Relaxed structures: Ca2Ge3O8

In Ca2Ge3O8, every Ge atom was replaced by Si or Pb. Each began in the structure of Ca2Ge3O8, and the atoms and the lattice relaxed within its symmetry.

Ca2Ge3O8 (C2/m), relaxed in r2SCAN:
{"group": "C2/m", "cell": {"a": 11.141, "b": 5.88, "c": 4.92, "beta": 110.15}, "sites": [["Ca", "4i", 0.2229, 0.5, 0.1645], ["Ge", "2a", 0, 0, 0], ["Ge", "4h", 0, 0.2641, 0.5], ["O", "4i", 0.0972, 0, 0.4031], ["O", "4i", 0.1051, 0.5, 0.4611], ["O", "8j", 0.0982, 0.2205, 0.8898]]}

Ca2Si3O8 (C2/m), relaxed in r2SCAN:
{"group": "C2/m", "cell": {"a": 10.995, "b": 5.586, "c": 4.666, "beta": 109.7}, "sites": [["Ca", "4i", 0.2241, 0.5, 0.1676], ["O", "4i", 0.0936, 0, 0.3966], ["O", "4i", 0.1003, 0.5, 0.4641], ["O", "8j", 0.091, 0.2199, 0.8838], ["Si", "2a", 0, 0, 0], ["Si", "4h", 0, 0.2656, 0.5]]}

Ca2Si3O8 (C2/m), held on the lattice of Ca2Ge3O8, relaxed in r2SCAN:
{"group": "C2/m", "cell": {"a": 11.141, "b": 5.88, "c": 4.92, "beta": 110.15}, "sites": [["Ca", "4i", 0.2195, 0.5, 0.1671], ["O", "4i", 0.0948, 0, 0.3906], ["O", "4i", 0.098, 0.5, 0.4649], ["O", "8j", 0.0888, 0.2163, 0.8729], ["Si", "2a", 0, 0, 0], ["Si", "4h", 0, 0.268, 0.5]]}
